Relaxed structures: IrRh2CoO8

One point defect at a time was put into IrRh2CoO8: O vacancy (next to 1 Co and 2 Rh); Rh vacancy; N interstitial. The perfect cell has 24 atoms. Its lattice was held, and the atoms relaxed.

IrRh2CoO8 (Cmmm), relaxed in PBEsol:
{"group": "Cmmm", "cell": {"a": 6.25, "b": 6.256, "c": 6.062}, "sites": [["Co", "2a", 0, 0, 0], ["Ir", "2d", 0, 0, 0.5], ["O", "4i", 0, 0.2988, 0], ["O", "4j", 0, 0.3039, 0.5], ["O", "8o", 0.1884, 0, 0.2429], ["Rh", "4l", 0, 0.5, 0.245]]}

A neutral O vacancy (next to 1 Co and 2 Rh) in IrRh2CoO8 (Cmmm), 24-atom cell, relaxed in PBEsol:
{"group": "Imm2", "cell": {"a": 6.25, "b": 12.124, "c": 6.256}, "sites": [["Co", "2a", 0, 0, 0.0069], ["Co", "2b", 0, 0.5, 0.0029], ["Ir", "4d", 0, 0.2506, 0.0007], ["O", "2a", 0, 0, 0.3018], ["O", "2b", 0, 0.5, 0.3006], ["O", "2b", 0, 0.5, 0.7022], ["O", "4d", 0, 0.2487, 0.6965], ["O", "4d", 0, 0.2519, 0.3033], ["O", "8e", 0.1867, 0.1204, 0.9927], ["O", "8e", 0.1896, 0.3804, 0.0032], ["Rh", "4d", 0, 0.1172, 0.4988], ["Rh", "4d", 0, 0.377, 0.5009]]}

A neutral Rh vacancy in IrRh2CoO8 (Cmmm), 24-atom cell, spin-polarized, relaxed in PBEsol:
23
Lattice="0 6.2496 0 -6.2557 0 0 3.1278 -3.1248 6.0618" pbc="T T T"
Co -3.128 3.125 0.065
O -3.128 1.966 1.448
O -3.128 4.283 1.448
O 0 1.176 1.481
Rh 0 3.125 1.493
O 0 5.074 1.481
Ir -3.128 3.125 2.946
Ir 0 0 3.042
O -1.222 3.125 3.041
O 1.222 3.125 3.041
O -4.421 0 3.114
O -1.835 0 3.114
O -3.128 -1.95 4.529
Rh -3.128 0 4.534
O -3.128 1.95 4.529
O 0 -1.176 4.623
O 0 1.176 4.623
Rh 0 3.125 4.676
Co -3.128 3.125 5.993
O -1.326 3.125 6.02
O 1.326 3.125 6.02
O -1.876 0 6.06
O 1.876 0 6.06

A neutral N interstitial in IrRh2CoO8 (Cmmm), 24-atom cell, relaxed in PBEsol:
25
Lattice="0 6.2496 0 -6.2557 0 0 3.1278 -3.1248 6.0618" pbc="T T T"
O -1.834 6.002 0.02
Co 0.047 6.079 0.148
Rh -3.078 0.024 1.435
O -2.981 1.951 1.399
Rh 0.074 3.042 1.449
O -3.139 4.321 1.406
O 0.025 1.084 1.524
O 0.164 4.938 1.565
O -1.818 0.062 2.958
O -4.307 0.196 2.97
O 1.295 3.01 3.002
O -1.134 3.14 2.988
Ir -3.046 3.222 2.956
Ir 0.073 -0.056 3.059
N -3.141 -1.641 4.201
Rh -3.052 0.25 4.455
O 0.129 -1.226 4.6
O 0.004 1.152 4.561
O -2.987 2.13 4.582
Rh 0.066 3.072 4.557
O -3.34 -1.853 5.394
O -1.806 0.008 5.989
Co 0.07 0 6.022
O 1.935 0.201 6.015
O -1.209 -3.12 6.053
